Relaxed structures: Ta5WAl2C4

One point defect at a time was put into Ta5WAl2C4: C-on-Al antisite; Ta-on-Al antisite; W vacancy. The perfect cell has 48 atoms. Its lattice was held, and the atoms relaxed.

Ta5WAl2C4 (P-3m1), relaxed in r2SCAN:
{"group": "P-3m1", "cell": {"a": 3.08, "c": 19.129}, "sites": [["Al", "2c", 0, 0, 0.2487], ["C", "2d", "1/3", "2/3", 0.5686], ["C", "2d", "1/3", "2/3", 0.9337], ["Ta", "1b", 0, 0, 0.5], ["Ta", "2d", "1/3", "2/3", 0.1313], ["Ta", "2d", "1/3", "2/3", 0.3651], ["W", "1a", 0, 0, 0]]}

Ta5WAl2C4 (P-3m1), relaxed in PBEsol:
{"group": "P-3m1", "cell": {"a": 3.069, "c": 19.036}, "sites": [["Al", "2c", 0, 0, 0.2487], ["C", "2d", "1/3", "2/3", 0.5687], ["C", "2d", "1/3", "2/3", 0.9338], ["Ta", "1b", 0, 0, 0.5], ["Ta", "2d", "1/3", "2/3", 0.131], ["Ta", "2d", "1/3", "2/3", 0.3654], ["W", "1a", 0, 0, 0]]}

A neutral C-on-Al antisite in Ta5WAl2C4 (P-3m1), 48-atom cell, relaxed in r2SCAN:
{"group": "P3m1", "cell": {"a": 6.161, "c": 19.129}, "sites": [["Al", "1a", 0, 0, 0.7525], ["Al", "3d", 0.5007, 0.0015, 0.2514], ["Al", "3d", 0.5014, 0.0027, 0.7521], ["C", "1a", 0, 0, 0.1953], ["C", "1b", "1/3", "2/3", 0.0728], ["C", "1b", "1/3", "2/3", 0.4303], ["C", "1c", "2/3", "1/3", 0.5693], ["C", "1c", "2/3", "1/3", 0.9366], ["C", "3d", 0.1644, 0.3287, 0.9334], ["C", "3d", 0.1668, 0.3337, 0.5693], ["C", "3d", 0.3333, 0.1666, 0.4322], ["C", "3d", 0.3335, 0.1668, 0.0661], ["Ta", "1a", 0, 0, 0.5011], ["Ta", "1b", "1/3", "2/3", 0.6357], ["Ta", "1b", "1/3", "2/3", 0.8668], ["Ta", "1c", "2/3", "1/3", 0.127], ["Ta", "1c", "2/3", "1/3", 0.3651], ["Ta", "3d", 0.1615, 0.3231, 0.1366], ["Ta", "3d", 0.1656, 0.3311, 0.3667], ["Ta", "3d", 0.3335, 0.1668, 0.6357], ["Ta", "3d", 0.3342, 0.1671, 0.8702], ["Ta", "3d", 0.5002, 0.0005, 0.5], ["W", "1a", 0, 0, 0.0064], ["W", "3d", 0.0281, 0.514, 0.0001]]}

A neutral C-on-Al antisite in Ta5WAl2C4 (P-3m1), 48-atom cell, relaxed in PBEsol:
{"group": "P3m1", "cell": {"a": 6.138, "c": 19.036}, "sites": [["Al", "1a", 0, 0, 0.7524], ["Al", "3d", 0.5011, 0.0021, 0.7521], ["Al", "3d", 0.5023, 0.0046, 0.2509], ["C", "1a", 0, 0, 0.1983], ["C", "1b", "1/3", "2/3", 0.0723], ["C", "1b", "1/3", "2/3", 0.4297], ["C", "1c", "2/3", "1/3", 0.569], ["C", "1c", "2/3", "1/3", 0.9369], ["C", "3d", 0.165, 0.3299, 0.9339], ["C", "3d", 0.1668, 0.3336, 0.5691], ["C", "3d", 0.333, 0.1665, 0.4315], ["C", "3d", 0.3331, 0.1665, 0.0665], ["Ta", "1a", 0, 0, 0.5005], ["Ta", "1b", "1/3", "2/3", 0.6352], ["Ta", "1b", "1/3", "2/3", 0.868], ["Ta", "1c", "2/3", "1/3", 0.1275], ["Ta", "1c", "2/3", "1/3", 0.3655], ["Ta", "3d", 0.1613, 0.3225, 0.1364], ["Ta", "3d", 0.1657, 0.3313, 0.3661], ["Ta", "3d", 0.3337, 0.1668, 0.6352], ["Ta", "3d", 0.334, 0.167, 0.8706], ["Ta", "3d", 0.5001, 0.0001, 0.4998], ["W", "1a", 0, 0, 0.0048], ["W", "3d", 0.0224, 0.5112, 0.0011]]}

A neutral Ta-on-Al antisite in Ta5WAl2C4 (P-3m1), 48-atom cell, relaxed in r2SCAN:
{"group": "P3m1", "cell": {"a": 6.161, "c": 19.129}, "sites": [["Al", "1a", 0, 0, 0.7506], ["Al", "3d", 0.0023, 0.5012, 0.7514], ["Al", "3d", 0.0161, 0.508, 0.2486], ["C", "1b", "1/3", "2/3", 0.0604], ["C", "1b", "1/3", "2/3", 0.434], ["C", "1c", "2/3", "1/3", 0.5701], ["C", "1c", "2/3", "1/3", 0.9265], ["C", "3d", 0.1662, 0.3324, 0.5698], ["C", "3d", "1/6", "1/3", 0.9342], ["C", "3d", 0.3346, 0.1673, 0.067], ["C", "3d", 0.3358, 0.1679, 0.4328], ["Ta", "1a", 0, 0, 0.25], ["Ta", "1a", 0, 0, 0.5008], ["Ta", "1b", "1/3", "2/3", 0.6353], ["Ta", "1b", "1/3", "2/3", 0.8691], ["Ta", "1c", "2/3", "1/3", 0.1331], ["Ta", "1c", "2/3", "1/3", 0.3648], ["Ta", "3d", 0.167, 0.3341, 0.3677], ["Ta", "3d", 0.167, 0.3341, 0.128], ["Ta", "3d", 0.3313, 0.1657, 0.8659], ["Ta", "3d", 0.3334, 0.1667, 0.6356], ["Ta", "3d", 0.5004, 0.0009, 0.5018], ["W", "1a", 0, 0, 0.9967], ["W", "3d", 0.5125, 0.0249, 0]]}

A neutral Ta-on-Al antisite in Ta5WAl2C4 (P-3m1), 48-atom cell, relaxed in PBEsol:
{"group": "P3m1", "cell": {"a": 6.138, "c": 19.036}, "sites": [["Al", "1a", 0, 0, 0.7508], ["Al", "3d", 0.0014, 0.5007, 0.7513], ["Al", "3d", 0.013, 0.5065, 0.2486], ["C", "1b", "1/3", "2/3", 0.0611], ["C", "1b", "1/3", "2/3", 0.4336], ["C", "1c", "2/3", "1/3", 0.5702], ["C", "1c", "2/3", "1/3", 0.9284], ["C", "3d", 0.1663, 0.3325, 0.5699], ["C", "3d", 0.1665, 0.333, 0.9339], ["C", "3d", 0.3357, 0.1678, 0.4326], ["C", "3d", 0.3361, 0.168, 0.0667], ["Ta", "1a", 0, 0, 0.2501], ["Ta", "1a", 0, 0, 0.5006], ["Ta", "1b", "1/3", "2/3", 0.635], ["Ta", "1b", "1/3", "2/3", 0.8685], ["Ta", "1c", "2/3", "1/3", 0.1317], ["Ta", "1c", "2/3", "1/3", 0.3654], ["Ta", "3d", 0.1669, 0.3337, 0.128], ["Ta", "3d", 0.167, 0.334, 0.3677], ["Ta", "3d", 0.3322, 0.1661, 0.8667], ["Ta", "3d", 0.3334, 0.1667, 0.6353], ["Ta", "3d", 0.5004, 0.0008, 0.5018], ["W", "1a", 0, 0, 0.9992], ["W", "3d", 0.5085, 0.017, 0.9992]]}

A neutral W vacancy in Ta5WAl2C4 (P-3m1), 48-atom cell, relaxed in r2SCAN:
{"group": "P-3m1", "cell": {"a": 6.161, "c": 19.129}, "sites": [["Al", "2c", 0, 0, 0.2473], ["Al", "6i", 0.0053, 0.5026, 0.2468], ["C", "2d", "1/3", "2/3", 0.0656], ["C", "2d", "1/3", "2/3", 0.4312], ["C", "6i", 0.1668, 0.3337, 0.5688], ["C", "6i", 0.1686, 0.3371, 0.9341], ["Ta", "1b", 0, 0, 0.5], ["Ta", "2d", "1/3", "2/3", 0.636], ["Ta", "2d", "1/3", "2/3", 0.8671], ["Ta", "3f", 0, 0.5, 0.5], ["Ta", "6i", 0.1642, 0.3285, 0.1278], ["Ta", "6i", 0.1666, 0.3332, 0.3647], ["W", "3e", 0, 0.5, 0]]}

A neutral W vacancy in Ta5WAl2C4 (P-3m1), 48-atom cell, relaxed in PBEsol:
{"group": "P-3m1", "cell": {"a": 6.138, "c": 19.036}, "sites": [["Al", "2c", 0, 0, 0.2473], ["Al", "6i", 0.004, 0.502, 0.2468], ["C", "2d", "1/3", "2/3", 0.0657], ["C", "2d", "1/3", "2/3", 0.431], ["C", "6i", 0.1668, 0.3336, 0.569], ["C", "6i", 0.1676, 0.3351, 0.9345], ["Ta", "1b", 0, 0, 0.5], ["Ta", "2d", "1/3", "2/3", 0.6356], ["Ta", "2d", "1/3", "2/3", 0.8679], ["Ta", "3f", 0, 0.5, 0.5], ["Ta", "6i", 0.1644, 0.3288, 0.1277], ["Ta", "6i", 0.1666, 0.3332, 0.3649], ["W", "3e", 0, 0.5, 0]]}
